Relaxed structures: Y3ZrRh4

Biaxial strain was applied to Y3ZrRh4 in the (001) plane. Positive strain is tensile. The atoms and the rest of the lattice relaxed, so that the only stress is the imposed one.

Y3ZrRh4 (P4/mmm), relaxed in PBEsol (VASP):
{"group": "P4/mmm", "cell": {"a": 3.317, "c": 13.719}, "sites": [["Rh", "2h", 0.5, 0.5, 0.128], ["Rh", "2h", 0.5, 0.5, 0.3898], ["Y", "1a", 0, 0, 0], ["Y", "2g", 0, 0, 0.2521], ["Zr", "1b", 0, 0, 0.5]]}

Y3ZrRh4 (P4/mmm), -2% biaxial strain in the (001) plane, relaxed in r2SCAN (VASP):
{"group": "P4/mmm", "cell": {"a": 3.283, "c": 14.141}, "sites": [["Rh", "2h", 0.5, 0.5, 0.128], ["Rh", "2h", 0.5, 0.5, 0.3909], ["Y", "1a", 0, 0, 0], ["Y", "2g", 0, 0, 0.252], ["Zr", "1b", 0, 0, 0.5]]}

Y3ZrRh4 (P4/mmm), -2% biaxial strain in the (001) plane, relaxed in PBEsol (VASP):
{"group": "P4/mmm", "cell": {"a": 3.25, "c": 14.001}, "sites": [["Rh", "2h", 0.5, 0.5, 0.1278], ["Rh", "2h", 0.5, 0.5, 0.39], ["Y", "1a", 0, 0, 0], ["Y", "2g", 0, 0, 0.2521], ["Zr", "1b", 0, 0, 0.5]]}

Y3ZrRh4 (P4/mmm), -1% biaxial strain in the (001) plane, relaxed in r2SCAN (VASP):
{"group": "P4/mmm", "cell": {"a": 3.316, "c": 13.973}, "sites": [["Rh", "2h", 0.5, 0.5, 0.1281], ["Rh", "2h", 0.5, 0.5, 0.3906], ["Y", "1a", 0, 0, 0], ["Y", "2g", 0, 0, 0.252], ["Zr", "1b", 0, 0, 0.5]]}

Y3ZrRh4 (P4/mmm), -1% biaxial strain in the (001) plane, relaxed in PBEsol (VASP):
{"group": "P4/mmm", "cell": {"a": 3.283, "c": 13.843}, "sites": [["Rh", "2h", 0.5, 0.5, 0.1279], ["Rh", "2h", 0.5, 0.5, 0.3899], ["Y", "1a", 0, 0, 0], ["Y", "2g", 0, 0, 0.252], ["Zr", "1b", 0, 0, 0.5]]}

Y3ZrRh4 (P4/mmm), +1% biaxial strain in the (001) plane, relaxed in r2SCAN (VASP):
{"group": "P4/mmm", "cell": {"a": 3.383, "c": 13.735}, "sites": [["Rh", "2h", 0.5, 0.5, 0.1282], ["Rh", "2h", 0.5, 0.5, 0.3902], ["Y", "1a", 0, 0, 0], ["Y", "2g", 0, 0, 0.2524], ["Zr", "1b", 0, 0, 0.5]]}

Y3ZrRh4 (P4/mmm), +1% biaxial strain in the (001) plane, relaxed in PBEsol (VASP):
{"group": "P4/mmm", "cell": {"a": 3.35, "c": 13.589}, "sites": [["Rh", "2h", 0.5, 0.5, 0.1281], ["Rh", "2h", 0.5, 0.5, 0.3896], ["Y", "1a", 0, 0, 0], ["Y", "2g", 0, 0, 0.2523], ["Zr", "1b", 0, 0, 0.5]]}

Y3ZrRh4 (P4/mmm), +2% biaxial strain in the (001) plane, relaxed in r2SCAN (VASP):
{"group": "P4/mmm", "cell": {"a": 3.417, "c": 13.549}, "sites": [["Rh", "2h", 0.5, 0.5, 0.1282], ["Rh", "2h", 0.5, 0.5, 0.3897], ["Y", "1a", 0, 0, 0], ["Y", "2g", 0, 0, 0.2527], ["Zr", "1b", 0, 0, 0.5]]}

Y3ZrRh4 (P4/mmm), +2% biaxial strain in the (001) plane, relaxed in PBEsol (VASP):
{"group": "P4/mmm", "cell": {"a": 3.383, "c": 13.401}, "sites": [["Rh", "2h", 0.5, 0.5, 0.1281], ["Rh", "2h", 0.5, 0.5, 0.389], ["Y", "1a", 0, 0, 0], ["Y", "2g", 0, 0, 0.2526], ["Zr", "1b", 0, 0, 0.5]]}

Y3ZrRh4 (P4/mmm), +2% biaxial strain in the (001) plane, other dimensions held, relaxed in r2SCAN (VASP):
{"group": "P4/mmm", "cell": {"a": 3.417, "c": 13.857}, "sites": [["Rh", "2h", 0.5, 0.5, 0.1284], ["Rh", "2h", 0.5, 0.5, 0.3911], ["Y", "1a", 0, 0, 0], ["Y", "2g", 0, 0, 0.2524], ["Zr", "1b", 0, 0, 0.5]]}

Y3ZrRh4 (P4/mmm), +2% biaxial strain in the (001) plane, other dimensions held, relaxed in PBEsol (VASP):
{"group": "P4/mmm", "cell": {"a": 3.383, "c": 13.719}, "sites": [["Rh", "2h", 0.5, 0.5, 0.1283], ["Rh", "2h", 0.5, 0.5, 0.3906], ["Y", "1a", 0, 0, 0], ["Y", "2g", 0, 0, 0.2524], ["Zr", "1b", 0, 0, 0.5]]}
